Relaxed structures: ZrNi3Si2

In ZrNi3Si2, one Zr atom in 6 was replaced by Ti, Mo or Hf. All runs used one cell of 36 atoms, in which the atoms and the lattice relaxed.

ZrNi3Si2 (P6/mmm), spin-polarized, relaxed in r2SCAN:
{"group": "P6/mmm", "cell": {"a": 4.969, "c": 3.618}, "sites": [["Ni", "3g", 0, 0.5, 0.5], ["Si", "2c", "1/3", "2/3", 0], ["Zr", "1a", 0, 0, 0]]}

Ti substituting for Zr in ZrNi3Si2 (P6/mmm), 1 in 6, spin-polarized, relaxed in r2SCAN:
{"group": "R-3m", "cell": {"a": 8.574, "c": 21.709}, "sites": [["Ni", "18h", 0, 0.5, 0.2495], ["Ni", "18h", 0.0004, 0.5002, 0.918], ["Ni", "18h", 0.0005, 0.5003, 0.4175], ["Si", "18f", 0, 0.3256, 0], ["Si", "18g", 0, 0.3316, 0.5], ["Ti", "3a", 0, 0, 0], ["Zr", "3b", 0, 0, 0.5], ["Zr", "6c", 0, 0, 0.1647], ["Zr", "6c", 0, 0, 0.3338]]}

Ti substituting for Zr in ZrNi3Si2 (P6/mmm), 1 in 6, spin-polarized, relaxed in PBEsol:
{"group": "R-3m", "cell": {"a": 8.532, "c": 21.687}, "sites": [["Ni", "18h", 0, 0.5, 0.9182], ["Ni", "18h", 0.0002, 0.5001, 0.2494], ["Ni", "18h", 0.0004, 0.5002, 0.4175], ["Si", "18f", 0, 0.3249, 0], ["Si", "18g", 0, 0.3318, 0.5], ["Ti", "3a", 0, 0, 0], ["Zr", "3b", 0, 0, 0.5], ["Zr", "6c", 0, 0, 0.1647], ["Zr", "6c", 0, 0, 0.3328]]}

Mo substituting for Zr in ZrNi3Si2 (P6/mmm), 1 in 6, spin-polarized, relaxed in r2SCAN:
{"group": "R-3m", "cell": {"a": 8.545, "c": 21.724}, "sites": [["Mo", "3a", 0, 0, 0], ["Ni", "18h", 0, 0.5, 0.9205], ["Ni", "18h", 0.0001, 0.5, 0.2484], ["Ni", "18h", 0.0021, 0.5011, 0.4188], ["Si", "18f", 0, 0.315, 0], ["Si", "18g", 0, 0.3296, 0.5], ["Zr", "3b", 0, 0, 0.5], ["Zr", "6c", 0, 0, 0.1619], ["Zr", "6c", 0, 0, 0.3332]]}

Mo substituting for Zr in ZrNi3Si2 (P6/mmm), 1 in 6, spin-polarized, relaxed in PBEsol:
{"group": "R-3m", "cell": {"a": 8.513, "c": 21.675}, "sites": [["Mo", "3a", 0, 0, 0], ["Ni", "18h", 0.0008, 0.5004, 0.2483], ["Ni", "18h", 0.0008, 0.5004, 0.0798], ["Ni", "18h", 0.0012, 0.5006, 0.4185], ["Si", "18f", 0, 0.3161, 0], ["Si", "18g", 0, 0.3308, 0.5], ["Zr", "3b", 0, 0, 0.5], ["Zr", "6c", 0, 0, 0.1606], ["Zr", "6c", 0, 0, 0.3316]]}

Hf substituting for Zr in ZrNi3Si2 (P6/mmm), 1 in 6, spin-polarized, relaxed in r2SCAN:
{"group": "R-3m", "cell": {"a": 8.597, "c": 21.713}, "sites": [["Hf", "3a", 0, 0, 0], ["Ni", "18h", 0.0001, 0.5001, 0.0835], ["Ni", "18h", 0.001, 0.5005, 0.7498], ["Ni", "18h", 0.0012, 0.5006, 0.5837], ["Si", "18f", 0, 0.3337, 0], ["Si", "18g", 0, 0.3338, 0.5], ["Zr", "3b", 0, 0, 0.5], ["Zr", "6c", 0, 0, 0.1669], ["Zr", "6c", 0, 0, 0.3334]]}

Hf substituting for Zr in ZrNi3Si2 (P6/mmm), 1 in 6, spin-polarized, relaxed in PBEsol:
{"group": "R-3m", "cell": {"a": 8.56, "c": 21.669}, "sites": [["Hf", "3a", 0, 0, 0], ["Ni", "18h", 0.0001, 0.5, 0.9165], ["Ni", "18h", 0.001, 0.5005, 0.5834], ["Ni", "18h", 0.0011, 0.5006, 0.7497], ["Si", "18f", 0, 0.3339, 0], ["Si", "18g", 0, 0.3332, 0.5], ["Zr", "3b", 0, 0, 0.5], ["Zr", "6c", 0, 0, 0.1668], ["Zr", "6c", 0, 0, 0.3335]]}
